BaZn2Sb (P4mm)

This crystal was derived from BaIn2Sb (P4mm) by replacing In by Zn.

The geometry is from r2SCAN (our DFT code, 500 eV cutoff) under symmetry constraints. Values from the hybrid HSE06 (our DFT code) follow a separate relaxation.

Computing times, on virtual CPUs of a shared AMD EPYC server
Method | k-points | One run
r2SCAN (our DFT code) | 9×9×7 | 48 s on 1 CPU
r2SCAN+D3(BJ) (VASP) | 9×9×7 | not given
SCAN+rVV10 (VASP) | 9×9×7 | not given
HISS (our DFT code) | 7×7×6 | 38 s on 4 CPUs
HSE06 (our DFT code) | 7×7×6 | 50 s on 4 CPUs
One run is the wall time to compute the 4-atom cell from scratch, at fixed geometry with those k-points, plus any analysis of its bands, orbitals and charges, which differs between methods.

A machine-learned potential finds that this structure, once disturbed, distorts and gains at least 222 meV per atom. The plasma energy is the unscreened one, from the bands' slopes on the Fermi surface, which was sampled on a fine grid of its own, and not on the k-mesh. It is not the plasmon's energy, which is shifted by transitions between bands. Among metals that have been measured, Drude fits to optical data mostly come within 10% of such values for simple and noble metals. They are up to about 40% lower for transition metals and their compounds, and lower still for strongly correlated ones. The mean over directions is a root mean square. The product ρλ of resistivity and mean free path follows from the Fermi surface alone, which was sampled on a fine grid of its own, and not on the k-mesh. It assumes one mean free path λ for all electrons, and gives neither ρ nor λ by itself. The smaller it is, the less resistivity a thin film's or wire's surfaces add. As a guide to real films it is rough: among metals that have been measured, fits to resistivity against thickness match it for some, and are larger for most, at times tenfold. The mean over directions is a harmonic one. HSE06 tends to make a metal's bands too wide and its moments too large, so a GGA is often nearer to measurement.

The crystal is tetragonal (P4mm). Its primitive cell in extended XYZ format, in Å:
4
Lattice="4.2182 0 0 0 4.2182 0 0 0 6.5511" pbc="T T T"
Zn 2.109 0 3.106
Zn 0 2.109 3.106
Sb 2.109 2.109 4.909
Ba 0 0 0.088

At 0 K, PBEsol in our DFT code finds a vibration that is very soft or unstable.

Property | Method and value
Formation energy (eV/atom) | r2SCAN gives −0.289, HSE06 gives −0.292
Volume per atom (Å³) | r2SCAN gives 29.14, HSE06 gives 29.69
Drude plasma energy (mean over directions), in eV | r2SCAN gives 3.09
Resistivity times mean free path, ρλ (mean over directions), in 10⁻¹⁶ Ω m² | r2SCAN gives 24.6

It has no band gap in r2SCAN, and the states at the Fermi level are mainly Zn s and Sb p. It has none in HISS or HSE06 either.